Relaxed structures: LaScTl2Se4

In LaScTl2Se4, one Tl atom in 8 (site 2 of 2) was replaced by Zn or Cd. All runs used one cell of 32 atoms, in which the atoms and the lattice relaxed.

Zn substituting for Tl (site 2 of 2) in LaScTl2Se4 (P2/m), 1 in 8, spin-polarized, relaxed in r2SCAN:
32
Lattice="4.8505 0 7.7077 -7.2456 8.348 0.0034 -7.2456 -8.348 0.0034" pbc="T T T"
Tl -7.153 -8.28 0.11
Tl -7.153 -4.242 0.11
Tl -10.861 -2.07 0.057
Tl -3.616 -2.105 0.054
Tl -7.326 -0.004 0.067
Tl -7.326 4.177 0.067
Se -5.887 -6.261 2.349
Se -2.612 -4.156 2.256
Se -5.911 -2.076 2.347
Se -9.858 -0.018 2.26
Se -2.55 -0.01 2.287
Se -5.867 2.087 2.316
Se -2.55 4.184 2.287
Se -5.911 6.25 2.347
Sc -4.81 -0.025 3.826
La -8.49 2.087 3.762
Sc -4.81 4.198 3.826
Sc -4.822 -4.179 3.877
La -8.465 -2.066 3.907
La -1.219 -2.109 3.903
Sc 2.424 0.005 3.874
La -1.168 2.087 3.897
Se -3.739 -6.261 5.384
Se -3.777 -2.079 5.401
Se -3.797 2.087 5.425
Se -3.777 6.253 5.401
Se -7.064 -4.161 5.491
Se 0.181 -0.013 5.488
Se -7.027 0.08 5.498
Se -7.027 4.093 5.498
Zn -5.995 2.087 6.704
Tl 1.255 2.087 7.695

Zn substituting for Tl (site 2 of 2) in LaScTl2Se4 (P2/m), 1 in 8, spin-polarized, relaxed in PBEsol:
32
Lattice="4.7843 0 7.5287 -7.137 8.2185 -0.0028 -7.137 -8.2185 -0.0028" pbc="T T T"
Tl -10.702 -2.052 0.041
Tl -3.565 -2.057 0.044
Tl -7.187 -0.012 0.048
Tl -7.187 4.12 0.048
Tl -7.09 -8.169 0.072
Tl -7.09 -4.159 0.072
Se -2.574 -4.118 2.137
Se -9.711 0.008 2.134
Se -5.78 -6.164 2.224
Se -2.514 -0.014 2.206
Se -5.763 2.054 2.243
Se -2.514 4.123 2.206
Se -5.812 -2.039 2.26
Se -5.812 6.148 2.26
La -8.346 2.054 3.675
Sc -4.748 -8.211 3.762
Sc -4.748 -4.117 3.762
La -1.196 -2.093 3.8
La -8.333 -2.017 3.797
Sc -4.735 -0.018 3.751
La -1.146 2.054 3.792
Sc -4.735 4.127 3.751
Se -3.683 -6.164 5.277
Se -3.716 -2.058 5.298
Se -3.716 6.167 5.298
Se -6.953 -4.093 5.367
Se 0.184 -0.017 5.37
Se -6.919 0.082 5.422
Se -3.731 2.054 5.355
Se -6.919 4.027 5.422
Zn -5.901 2.054 6.67
Tl 1.238 2.054 7.514

Cd substituting for Tl (site 2 of 2) in LaScTl2Se4 (P2/m), 1 in 8, spin-polarized, relaxed in r2SCAN:
{"group": "C2/m", "cell": {"a": 14.514, "b": 16.711, "c": 9.046, "beta": 122.62}, "sites": [["Cd", "2a", 0, 0, 0], ["La", "2c", 0, 0, 0.5], ["La", "2d", 0, 0.5, 0.5], ["La", "4h", 0, 0.2477, 0.5], ["Sc", "8j", 0.2493, 0.1249, 0.4974], ["Se", "4i", 0.2434, 0, 0.6976], ["Se", "4i", 0.249, 0.5, 0.7087], ["Se", "8j", 0.0239, 0.1221, 0.2823], ["Se", "8j", 0.0264, 0.3744, 0.295], ["Se", "8j", 0.243, 0.2489, 0.6985], ["Tl", "2b", 0, 0.5, 0], ["Tl", "4g", 0, 0.251, 0], ["Tl", "8j", 0.2489, 0.1245, 0.0008]]}

Cd substituting for Tl (site 2 of 2) in LaScTl2Se4 (P2/m), 1 in 8, spin-polarized, relaxed in PBEsol (doubtful):
{"group": "C2/m", "cell": {"a": 14.297, "b": 16.422, "c": 8.892, "beta": 122.81}, "sites": [["Cd", "2a", 0, 0, 0], ["La", "2c", 0, 0, 0.5], ["La", "2d", 0, 0.5, 0.5], ["La", "4h", 0, 0.2466, 0.5], ["Sc", "8j", 0.2493, 0.1247, 0.4972], ["Se", "4i", 0.245, 0, 0.7011], ["Se", "4i", 0.2488, 0, 0.2862], ["Se", "8j", 0.022, 0.1206, 0.2755], ["Se", "8j", 0.0253, 0.3739, 0.2922], ["Se", "8j", 0.2443, 0.2485, 0.7015], ["Tl", "2b", 0, 0.5, 0], ["Tl", "4g", 0, 0.251, 0], ["Tl", "8j", 0.2498, 0.1247, 0.0007]]}
